Relaxed structures: CuAlSe2

One point defect at a time was put into CuAlSe2: Al-on-Se antisite; Al interstitial; Cu interstitial. The perfect cell has 32 atoms. Its lattice was held, and the atoms relaxed.

A neutral Al-on-Se antisite in CuAlSe2 (I-42d), 32-atom cell, relaxed in PBEsol (GPAW):
32
Lattice="5.5689 -5.5689 0 5.5689 5.5689 0 -5.5689 0 11.0465" pbc="T T T"
Al 2.805 -2.748 0.048
Se 4.2 -1.312 1.36
Al 0.997 1.392 1.381
Se 6.979 1.392 1.381
Se 4.2 4.096 1.401
Al 8.374 -0.036 2.713
Al 2.642 0.006 2.772
Cu 5.626 2.775 2.819
Cu 5.314 -2.692 2.885
Se 6.982 -1.465 4.084
Se 4.21 1.343 4.118
Se 4.171 -4.27 4.196
Se 1.468 -1.527 4.263
Al 5.611 -0.016 5.498
Cu 2.876 2.785 5.462
Cu 2.865 -2.881 5.64
Al 0.082 -0.06 5.551
Se 1.43 1.466 6.847
Se -1.39 -1.392 6.904
Se 4.227 -1.392 6.904
Se 1.43 -4.25 6.961
Cu 2.865 0.096 8.168
Al 0.082 -2.725 8.257
Cu -2.693 -0.001 8.346
Al 0.042 2.8 8.31
Se 1.468 -1.257 9.546
Se 4.171 1.486 9.612
Se -1.359 1.441 9.69
Se 1.413 4.25 9.724
Cu 5.314 -0.092 10.923
Al 2.642 -2.79 11.036
Cu 0.057 0.01 10.989

A neutral Al interstitial in CuAlSe2 (I-42d), 32-atom cell, relaxed in PBEsol (GPAW):
33
Lattice="5.5689 -5.5689 0 5.5689 5.5689 0 -5.5689 0 11.0465" pbc="T T T"
Cu 5.604 5.488 0.036
Se 4.157 -1.4 1.233
Se 1.372 1.411 1.321
Se 6.872 1.363 1.288
Se 4.172 4.195 1.417
Cu 5.428 -2.851 2.614
Al 2.687 -0.118 2.617
Al 8.279 0.051 2.726
Cu 5.585 2.781 2.751
Se 6.762 -1.404 3.999
Se 4.157 1.242 3.971
Se 4.149 -4.19 4.082
Se 1.477 -1.493 4.122
Al -0.726 -0.819 4.877
Al 3.043 3.052 5.327
Cu 2.816 -2.876 5.553
Al 5.478 -0.04 5.552
Se 1.408 1.513 6.69
Se 1.38 -4.239 6.873
Se 4.071 -1.382 6.931
Se -0.644 -0.515 7.28
Cu 3.143 2.913 7.766
Al 0.028 -2.681 8.169
Cu -2.803 -0.147 8.214
Cu 2.788 0.256 8.228
Al -0.045 2.712 8.186
Se 1.495 -1.345 9.603
Se 1.353 4.113 9.613
Se -1.46 1.406 9.66
Se 4.294 1.401 9.686
Cu -0.002 -0.029 10.9
Al 2.803 -2.726 11.037
Al 2.766 2.711 10.995

A neutral Cu interstitial in CuAlSe2 (I-42d), 32-atom cell, relaxed in PBEsol (GPAW):
33
Lattice="5.5689 -5.5689 0 5.5689 5.5689 0 -5.5689 0 11.0465" pbc="T T T"
Al 2.784 -2.784 0.042
Cu 5.569 0 0.067
Al 2.784 2.784 0.127
Se 1.253 1.218 1.271
Se 4.316 4.351 1.271
Se 4.204 -1.419 1.425
Se 6.934 1.419 1.425
Cu 2.784 2.784 2.713
Cu 5.682 -2.824 2.757
Al 2.758 -0.012 2.752
Al 8.379 0.012 2.752
Cu 5.456 2.824 2.757
Se 4.193 -4.144 4.138
Se 1.376 -1.425 4.138
Se 6.91 -1.298 4.187
Se 4.228 1.298 4.187
Cu 2.784 2.784 5.401
Cu 2.784 -2.784 5.512
Al 0 0 5.5
Al 5.569 0 5.757
Se -1.406 -1.395 6.858
Se 1.406 1.395 6.858
Se 1.447 -4.12 6.996
Se 4.122 -1.449 6.996
Al 0.008 -2.707 8.309
Cu -2.703 0.02 8.289
Cu 2.703 -0.02 8.289
Al -0.008 2.707 8.309
Se 4.105 1.444 9.578
Se 1.464 4.125 9.578
Se 1.393 -1.378 9.753
Se -1.393 1.378 9.753
Cu 5.569 0 10.699
